Rb6BiAsS8 (P-43m)

This crystal was built from Rb3SbS4 (I-43m) by replacing Sb by Bi, then replacing 50% of the Bi by As in an ordered pattern.

The geometry is from HSE06 (our DFT code, 420 eV cutoff) under symmetry constraints. Values from r2SCAN (our DFT code) and the machine-learned potential MACE-MPA-0+D3(BJ) follow a separate relaxation.

Computing times, on virtual CPUs of a shared AMD EPYC server
Method | k-points | One run
HSE06 (our DFT code) | 3×3×3 | 88 s on 2 CPUs
HSE06 (VASP) | 2×2×2 | not given
r2SCAN (our DFT code) | 3×3×3 | 53 s on 1 CPU
revTPSS (VASP) | 3×3×3 | not given
TASK (GPAW) | 3×3×3 | not given
DD-PBE0 (our DFT code) | 2×2×2 | 62 s on 1 CPU
MACE-MPA-0+D3(BJ) | n/a | under 1 s on 1 CPU
One run is the wall time to compute the 16-atom cell from scratch, at fixed geometry with those k-points, plus any analysis of its bands, orbitals and charges, which differs between methods. One run of DD-PBE0 (our DFT code) leaves out the run for its permittivity. Semilocal runs correct the energies, forces and stresses of HSE06 (VASP) for a coarse k-mesh, and a single run's time leaves them out.

A machine-learned potential finds that this structure, once disturbed, distorts and gains at least 7 meV per atom. Spin-orbit coupling is left out of the properties listed below, though the crystal holds Bi. The formation energy's elemental references include the S8 molecule.

{"space_group": "P-43m (No. 215)", "abc_angstrom": [8.115, 8.115, 8.115], "angles": [90, 90, 90], "sites": [["S", "4e", 0.1554, 0.1554, 0.8446], ["S", "4e", 0.3259, 0.3259, 0.3259], ["Rb", "3d", 0, 0, 0.5], ["Rb", "3c", 0, 0.5, 0.5], ["As", "1a", 0, 0, 0], ["Bi", "1b", 0.5, 0.5, 0.5]]}

Band gap (eV): HSE06 gives 2.27, r2SCAN gives 1.41
Formation energy (eV/atom): HSE06 gives −0.879, r2SCAN gives −0.981, MACE-MPA-0+D3(BJ) gives −0.888
Volume per atom (Å³): HSE06 gives 33.40, r2SCAN gives 32.55, MACE-MPA-0+D3(BJ) gives 31.78
Harmonic-mean electron mass (m_e): HSE06 gives 0.867, r2SCAN gives 0.905

In HSE06 the gap is direct in this ordered cell; the valence edge is mainly S p; the conduction edge is mainly S p and Bi s. TASK in the program GPAW disagrees on the harmonic-mean electron mass, giving 1.899 m_e. The hybrid DD-PBE0 in our DFT code disagrees on the band gap, giving 3.19 eV.

At 0 K, PBEsol in our DFT code finds it unstable, with imaginary vibration at the zone centre (down to 29i cm⁻¹).